Relaxed structures: SnSi3CGe3

Biaxial strain was applied to SnSi3CGe3 in the (001) plane. Positive strain is tensile. Indices refer to the conventional cell of the ordered crystal (Cm). The atoms and the rest of the lattice relaxed, so that the only stress is the imposed one.

SnSi3CGe3 (Cm), relaxed in PBE (VASP):
{"group": "Cm", "cell": {"a": 7.745, "b": 7.679, "c": 6.55, "beta": 125.16}, "sites": [["C", "2a", 0.0947, 0.5, 0.7319], ["Ge", "2a", 0.1361, 0, 0.7377], ["Ge", "4b", 0.1364, 0.2709, 0.2653], ["Si", "2a", 0.0203, 0.5, 0.9668], ["Si", "4b", 0.0104, 0.2909, 0.5246], ["Sn", "2a", 0.4552, 0.5, 0.9838]]}

SnSi3CGe3 (Cm), -0.75% biaxial strain in the (001) plane, relaxed in PBE (VASP):
{"group": "Cm", "cell": {"a": 7.69, "b": 7.623, "c": 6.559, "beta": 124.79}, "sites": [["C", "2a", 0.0948, 0.5, 0.7321], ["Ge", "2a", 0.136, 0, 0.7376], ["Ge", "4b", 0.1366, 0.271, 0.2652], ["Si", "2a", 0.0201, 0.5, 0.9668], ["Si", "4b", 0.0105, 0.2907, 0.5246], ["Sn", "2a", 0.455, 0.5, 0.9838]]}

SnSi3CGe3 (Cm), -1.5% biaxial strain in the (001) plane, relaxed in PBE (VASP):
{"group": "Cm", "cell": {"a": 7.631, "b": 7.565, "c": 6.568, "beta": 124.41}, "sites": [["C", "2a", 0.0948, 0.5, 0.7322], ["Ge", "2a", 0.1358, 0, 0.7375], ["Ge", "4b", 0.1367, 0.2712, 0.2652], ["Si", "2a", 0.02, 0.5, 0.9669], ["Si", "4b", 0.0106, 0.2905, 0.5246], ["Sn", "2a", 0.4548, 0.5, 0.9838]]}

SnSi3CGe3 (Cm), -2.25% biaxial strain in the (001) plane, relaxed in PBE (VASP):
{"group": "Cm", "cell": {"a": 7.573, "b": 7.507, "c": 6.578, "beta": 124.03}, "sites": [["C", "2a", 0.0948, 0.5, 0.7324], ["Ge", "2a", 0.1356, 0, 0.7374], ["Ge", "4b", 0.137, 0.2713, 0.2652], ["Si", "2a", 0.0198, 0.5, 0.967], ["Si", "4b", 0.0106, 0.2904, 0.5246], ["Sn", "2a", 0.4546, 0.5, 0.9838]]}

SnSi3CGe3 (Cm), -2.25% biaxial strain in the (001) plane, other dimensions held, relaxed in PBE (VASP):
{"group": "Cm", "cell": {"a": 7.573, "b": 7.507, "c": 6.5, "beta": 124.54}, "sites": [["C", "2a", 0.0948, 0.5, 0.7322], ["Ge", "2a", 0.1354, 0, 0.737], ["Ge", "4b", 0.1371, 0.2714, 0.2655], ["Si", "2a", 0.0195, 0.5, 0.9667], ["Si", "4b", 0.0107, 0.2903, 0.5246], ["Sn", "2a", 0.4548, 0.5, 0.9839]]}
